Relaxed structures: In4Ga2As3Sb3

A uniaxial stress strained In4Ga2As3Sb3 along [1-100]. Positive strain is tensile. Indices refer to the conventional cell of the ordered crystal (P3m1). The atoms and the rest of the lattice relaxed, so that the only stress is the imposed one.

In4Ga2As3Sb3 (P3m1), relaxed in LDA (VASP):
{"group": "P3m1", "cell": {"a": 4.325, "c": 21.28}, "sites": [["As", "1a", 0, 0, 0.1397], ["As", "1b", "1/3", "2/3", 0.2855], ["As", "1b", "1/3", "2/3", 0.7951], ["Ga", "1b", "1/3", "2/3", 0.1706], ["Ga", "1c", "2/3", "1/3", 0.3161], ["In", "1a", 0, 0, 0.0174], ["In", "1a", 0, 0, 0.4911], ["In", "1b", "1/3", "2/3", 0.673], ["In", "1c", "2/3", "1/3", 0.835], ["Sb", "1a", 0, 0, 0.6212], ["Sb", "1c", "2/3", "1/3", 0.4398], ["Sb", "1c", "2/3", "1/3", 0.9656]]}

In4Ga2As3Sb3 (P3m1), relaxed in HISS (our DFT code):
{"group": "P3m1", "cell": {"a": 4.348, "c": 21.448}, "sites": [["As", "1a", 0, 0, 0.1381], ["As", "1b", "1/3", "2/3", 0.2853], ["As", "1b", "1/3", "2/3", 0.7946], ["Ga", "1b", "1/3", "2/3", 0.1711], ["Ga", "1c", "2/3", "1/3", 0.3182], ["In", "1a", 0, 0, 0.0156], ["In", "1a", 0, 0, 0.4918], ["In", "1b", "1/3", "2/3", 0.6727], ["In", "1c", "2/3", "1/3", 0.8345], ["Sb", "1a", 0, 0, 0.6217], ["Sb", "1c", "2/3", "1/3", 0.4413], ["Sb", "1c", "2/3", "1/3", 0.965]]}

In4Ga2As3Sb3 (P3m1), -1% uniaxial strain along [1-100], relaxed in r2SCAN (our DFT code):
{"group": "Cm", "cell": {"a": 7.516, "b": 4.398, "c": 21.606, "beta": 90.25}, "sites": [["As", "2a", 0.3328, 0, 0.2052], ["As", "2a", 0.3329, 0, 0.7147], ["As", "2a", 0.4995, 0.5, 0.8606], ["Ga", "2a", 0.1665, 0.5, 0.6836], ["Ga", "2a", 0.333, 0, 0.829], ["In", "2a", 0.0009, 0, 0.9824], ["In", "2a", 0.001, 0, 0.5089], ["In", "2a", 0.1672, 0.5, 0.1649], ["In", "2a", 0.3341, 0, 0.3269], ["Sb", "2a", 0.1663, 0.5, 0.0345], ["Sb", "2a", 0.1663, 0.5, 0.5603], ["Sb", "2a", 0.4995, 0.5, 0.3789]]}

In4Ga2As3Sb3 (P3m1), -1% uniaxial strain along [1-100], relaxed in PBEsol (our DFT code):
{"group": "Cm", "cell": {"a": 7.482, "b": 4.379, "c": 21.509, "beta": 90.25}, "sites": [["As", "2a", 0.3327, 0, 0.2051], ["As", "2a", 0.3329, 0, 0.7146], ["As", "2a", 0.4994, 0.5, 0.8604], ["Ga", "2a", 0.1667, 0.5, 0.6838], ["Ga", "2a", 0.3331, 0, 0.8293], ["In", "2a", 0.0007, 0, 0.9824], ["In", "2a", 0.001, 0, 0.5088], ["In", "2a", 0.1672, 0.5, 0.1649], ["In", "2a", 0.3343, 0, 0.3268], ["Sb", "2a", 0.166, 0.5, 0.0345], ["Sb", "2a", 0.1663, 0.5, 0.5604], ["Sb", "2a", 0.4997, 0.5, 0.379]]}

In4Ga2As3Sb3 (P3m1), -1% uniaxial strain along [1-100], relaxed in HISS (our DFT code):
{"group": "Cm", "cell": {"a": 7.456, "b": 4.369, "c": 21.477, "beta": 90.24}, "sites": [["As", "2a", 0.3326, 0, 0.2055], ["As", "2a", 0.3331, 0, 0.7147], ["As", "2a", 0.4995, 0.5, 0.8618], ["Ga", "2a", 0.1667, 0.5, 0.6819], ["Ga", "2a", 0.333, 0, 0.8288], ["In", "2a", 0.0013, 0, 0.5082], ["In", "2a", 0.0019, 0, 0.984], ["In", "2a", 0.1673, 0.5, 0.1654], ["In", "2a", 0.3342, 0, 0.3272], ["Sb", "2a", 0.1657, 0.5, 0.559], ["Sb", "2a", 0.1663, 0.5, 0.0351], ["Sb", "2a", 0.4984, 0.5, 0.3784]]}

In4Ga2As3Sb3 (P3m1), -0.5% uniaxial strain along [1-100], relaxed in r2SCAN (our DFT code):
{"group": "Cm", "cell": {"a": 7.554, "b": 4.39, "c": 21.587, "beta": 90.12}, "sites": [["As", "2a", 0.3331, 0, 0.2051], ["As", "2a", 0.3331, 0, 0.7147], ["As", "2a", 0.4997, 0.5, 0.8606], ["Ga", "2a", 0.1666, 0.5, 0.6836], ["Ga", "2a", 0.3332, 0, 0.8291], ["In", "2a", 0.0005, 0, 0.9825], ["In", "2a", 0.0005, 0, 0.509], ["In", "2a", 0.1669, 0.5, 0.165], ["In", "2a", 0.3337, 0, 0.327], ["Sb", "2a", 0.1665, 0.5, 0.0344], ["Sb", "2a", 0.1665, 0.5, 0.5602], ["Sb", "2a", 0.4997, 0.5, 0.3788]]}

In4Ga2As3Sb3 (P3m1), -0.5% uniaxial strain along [1-100], relaxed in PBEsol (our DFT code):
{"group": "Cm", "cell": {"a": 7.52, "b": 4.371, "c": 21.49, "beta": 90.12}, "sites": [["As", "2a", 0.333, 0, 0.205], ["As", "2a", 0.3331, 0, 0.7145], ["As", "2a", 0.4997, 0.5, 0.8604], ["Ga", "2a", 0.1666, 0.5, 0.6838], ["Ga", "2a", 0.3332, 0, 0.8294], ["In", "2a", 0.0004, 0, 0.9825], ["In", "2a", 0.0005, 0, 0.5089], ["In", "2a", 0.1669, 0.5, 0.165], ["In", "2a", 0.3338, 0, 0.3269], ["Sb", "2a", 0.1664, 0.5, 0.0345], ["Sb", "2a", 0.1665, 0.5, 0.5603], ["Sb", "2a", 0.4998, 0.5, 0.3789]]}

In4Ga2As3Sb3 (P3m1), -0.5% uniaxial strain along [1-100], relaxed in HISS (our DFT code):
{"group": "Cm", "cell": {"a": 7.494, "b": 4.362, "c": 21.459, "beta": 90.12}, "sites": [["As", "2a", 0.3328, 0, 0.2054], ["As", "2a", 0.3333, 0, 0.7147], ["As", "2a", 0.4998, 0.5, 0.8618], ["Ga", "2a", 0.1667, 0.5, 0.6819], ["Ga", "2a", 0.3332, 0, 0.8289], ["In", "2a", 0.0009, 0, 0.5082], ["In", "2a", 0.0011, 0, 0.9842], ["In", "2a", 0.167, 0.5, 0.1654], ["In", "2a", 0.3339, 0, 0.3272], ["Sb", "2a", 0.1662, 0.5, 0.5588], ["Sb", "2a", 0.1663, 0.5, 0.035], ["Sb", "2a", 0.4988, 0.5, 0.3783]]}

In4Ga2As3Sb3 (P3m1), +0.5% uniaxial strain along [1-100], relaxed in r2SCAN (our DFT code):
{"group": "Cm", "cell": {"a": 7.63, "b": 4.376, "c": 21.549, "beta": 90.12}, "sites": [["As", "2a", 0.1664, 0.5, 0.205], ["As", "2a", 0.1665, 0.5, 0.7146], ["As", "2a", 0.4998, 0.5, 0.8605], ["Ga", "2a", 0.1665, 0.5, 0.8292], ["Ga", "2a", 0.3332, 0, 0.6836], ["In", "2a", 0.0005, 0, 0.5091], ["In", "2a", 0.0005, 0, 0.9827], ["In", "2a", 0.167, 0.5, 0.3271], ["In", "2a", 0.3336, 0, 0.1652], ["Sb", "2a", 0.3332, 0, 0.56], ["Sb", "2a", 0.3332, 0, 0.0343], ["Sb", "2a", 0.4998, 0.5, 0.3786]]}

In4Ga2As3Sb3 (P3m1), +0.5% uniaxial strain along [1-100], relaxed in PBEsol (our DFT code):
{"group": "Cm", "cell": {"a": 7.595, "b": 4.356, "c": 21.449, "beta": 90.12}, "sites": [["As", "2a", 0.1664, 0.5, 0.2049], ["As", "2a", 0.1664, 0.5, 0.7144], ["As", "2a", 0.4997, 0.5, 0.8604], ["Ga", "2a", 0.1665, 0.5, 0.8295], ["Ga", "2a", 0.3333, 0, 0.6838], ["In", "2a", 0.0004, 0, 0.9827], ["In", "2a", 0.0005, 0, 0.509], ["In", "2a", 0.1671, 0.5, 0.3271], ["In", "2a", 0.3335, 0, 0.1652], ["Sb", "2a", 0.3331, 0, 0.0343], ["Sb", "2a", 0.3332, 0, 0.56], ["Sb", "2a", 0.4998, 0.5, 0.3787]]}

In4Ga2As3Sb3 (P3m1), +0.5% uniaxial strain along [1-100], relaxed in HISS (our DFT code):
{"group": "Cm", "cell": {"a": 7.569, "b": 4.335, "c": 21.441, "beta": 90.1}, "sites": [["As", "2a", 0.166, 0.5, 0.2054], ["As", "2a", 0.1668, 0.5, 0.7146], ["As", "2a", 0.4994, 0.5, 0.8618], ["Ga", "2a", 0.1662, 0.5, 0.8289], ["Ga", "2a", 0.3336, 0, 0.6818], ["In", "2a", 0.0009, 0, 0.5083], ["In", "2a", 0.0013, 0, 0.9843], ["In", "2a", 0.1674, 0.5, 0.3274], ["In", "2a", 0.3335, 0, 0.1655], ["Sb", "2a", 0.3327, 0, 0.5587], ["Sb", "2a", 0.3332, 0, 0.035], ["Sb", "2a", 0.499, 0.5, 0.3783]]}

In4Ga2As3Sb3 (P3m1), +1% uniaxial strain along [1-100], relaxed in r2SCAN (our DFT code):
{"group": "Cm", "cell": {"a": 7.668, "b": 4.369, "c": 21.529, "beta": 90.23}, "sites": [["As", "2a", 0.1661, 0.5, 0.205], ["As", "2a", 0.1663, 0.5, 0.7145], ["As", "2a", 0.4996, 0.5, 0.8605], ["Ga", "2a", 0.1663, 0.5, 0.8292], ["Ga", "2a", 0.3331, 0, 0.6836], ["In", "2a", 0.0009, 0, 0.5092], ["In", "2a", 0.001, 0, 0.9828], ["In", "2a", 0.1674, 0.5, 0.3272], ["In", "2a", 0.3338, 0, 0.1653], ["Sb", "2a", 0.333, 0, 0.5599], ["Sb", "2a", 0.3331, 0, 0.0343], ["Sb", "2a", 0.4995, 0.5, 0.3785]]}

In4Ga2As3Sb3 (P3m1), +1% uniaxial strain along [1-100], relaxed in PBEsol (our DFT code):
{"group": "Cm", "cell": {"a": 7.633, "b": 4.349, "c": 21.428, "beta": 90.24}, "sites": [["As", "2a", 0.1661, 0.5, 0.2048], ["As", "2a", 0.1662, 0.5, 0.7143], ["As", "2a", 0.4994, 0.5, 0.8603], ["Ga", "2a", 0.1664, 0.5, 0.8295], ["Ga", "2a", 0.3332, 0, 0.6838], ["In", "2a", 0.0008, 0, 0.9828], ["In", "2a", 0.001, 0, 0.5091], ["In", "2a", 0.1675, 0.5, 0.3272], ["In", "2a", 0.3338, 0, 0.1653], ["Sb", "2a", 0.3329, 0, 0.0343], ["Sb", "2a", 0.3331, 0, 0.5599], ["Sb", "2a", 0.4996, 0.5, 0.3786]]}

In4Ga2As3Sb3 (P3m1), +1% uniaxial strain along [1-100], relaxed in LDA (VASP):
{"group": "Cm", "cell": {"a": 7.567, "b": 4.309, "c": 21.242, "beta": 90.25}, "sites": [["As", "2a", 0.1661, 0.5, 0.2048], ["As", "2a", 0.1662, 0.5, 0.7143], ["As", "2a", 0.4994, 0.5, 0.8603], ["Ga", "2a", 0.1664, 0.5, 0.8295], ["Ga", "2a", 0.3332, 0, 0.6839], ["In", "2a", 0.0009, 0, 0.9828], ["In", "2a", 0.0011, 0, 0.5091], ["In", "2a", 0.1675, 0.5, 0.3272], ["In", "2a", 0.3339, 0, 0.1652], ["Sb", "2a", 0.3328, 0, 0.0343], ["Sb", "2a", 0.333, 0, 0.56], ["Sb", "2a", 0.4994, 0.5, 0.3786]]}

In4Ga2As3Sb3 (P3m1), +1% uniaxial strain along [1-100], relaxed in HISS (our DFT code):
{"group": "Cm", "cell": {"a": 7.606, "b": 4.328, "c": 21.424, "beta": 90.19}, "sites": [["As", "2a", 0.1657, 0.5, 0.2054], ["As", "2a", 0.1667, 0.5, 0.7145], ["As", "2a", 0.499, 0.5, 0.8618], ["Ga", "2a", 0.1658, 0.5, 0.8289], ["Ga", "2a", 0.3336, 0, 0.6819], ["In", "2a", 0.0011, 0, 0.5084], ["In", "2a", 0.0023, 0, 0.9843], ["In", "2a", 0.1679, 0.5, 0.3275], ["In", "2a", 0.3336, 0, 0.1656], ["Sb", "2a", 0.3323, 0, 0.5586], ["Sb", "2a", 0.3333, 0, 0.0349], ["Sb", "2a", 0.4987, 0.5, 0.3782]]}

In4Ga2As3Sb3 (P3m1), +1% uniaxial strain along [1-100], other dimensions held, relaxed in r2SCAN (our DFT code):
{"group": "Cm", "cell": {"a": 7.668, "b": 4.383, "c": 21.569, "beta": 90.0}, "sites": [["As", "2a", 0.1662, 0.5, 0.205], ["As", "2a", 0.1665, 0.5, 0.7145], ["As", "2a", 0.4994, 0.5, 0.8606], ["Ga", "2a", 0.1662, 0.5, 0.8292], ["Ga", "2a", 0.3334, 0, 0.6835], ["In", "2a", 0.0006, 0, 0.9829], ["In", "2a", 0.0012, 0, 0.5092], ["In", "2a", 0.1673, 0.5, 0.3273], ["In", "2a", 0.3339, 0, 0.1653], ["Sb", "2a", 0.3327, 0, 0.0343], ["Sb", "2a", 0.3332, 0, 0.5598], ["Sb", "2a", 0.4994, 0.5, 0.3785]]}

In4Ga2As3Sb3 (P3m1), +1% uniaxial strain along [1-100], other dimensions held, relaxed in PBEsol (our DFT code):
{"group": "Cm", "cell": {"a": 7.633, "b": 4.363, "c": 21.469, "beta": 90.0}, "sites": [["As", "2a", 0.1662, 0.5, 0.2049], ["As", "2a", 0.1665, 0.5, 0.7143], ["As", "2a", 0.4993, 0.5, 0.8604], ["Ga", "2a", 0.1663, 0.5, 0.8295], ["Ga", "2a", 0.3335, 0, 0.6837], ["In", "2a", 0.0004, 0, 0.9829], ["In", "2a", 0.0012, 0, 0.5091], ["In", "2a", 0.1674, 0.5, 0.3272], ["In", "2a", 0.3339, 0, 0.1653], ["Sb", "2a", 0.3326, 0, 0.0343], ["Sb", "2a", 0.3332, 0, 0.5598], ["Sb", "2a", 0.4995, 0.5, 0.3786]]}

In4Ga2As3Sb3 (P3m1), +1% uniaxial strain along [1-100], other dimensions held, relaxed in HISS (our DFT code):
{"group": "Cm", "cell": {"a": 7.606, "b": 4.348, "c": 21.45, "beta": 90.0}, "sites": [["As", "2a", 0.1659, 0.5, 0.2054], ["As", "2a", 0.1665, 0.5, 0.7146], ["As", "2a", 0.4994, 0.5, 0.8619], ["Ga", "2a", 0.1661, 0.5, 0.8289], ["Ga", "2a", 0.3333, 0, 0.6817], ["In", "2a", 0.0013, 0, 0.9845], ["In", "2a", 0.0017, 0, 0.5083], ["In", "2a", 0.1675, 0.5, 0.3275], ["In", "2a", 0.3337, 0, 0.1657], ["Sb", "2a", 0.3327, 0, 0.0349], ["Sb", "2a", 0.3332, 0, 0.5584], ["Sb", "2a", 0.4987, 0.5, 0.3781]]}
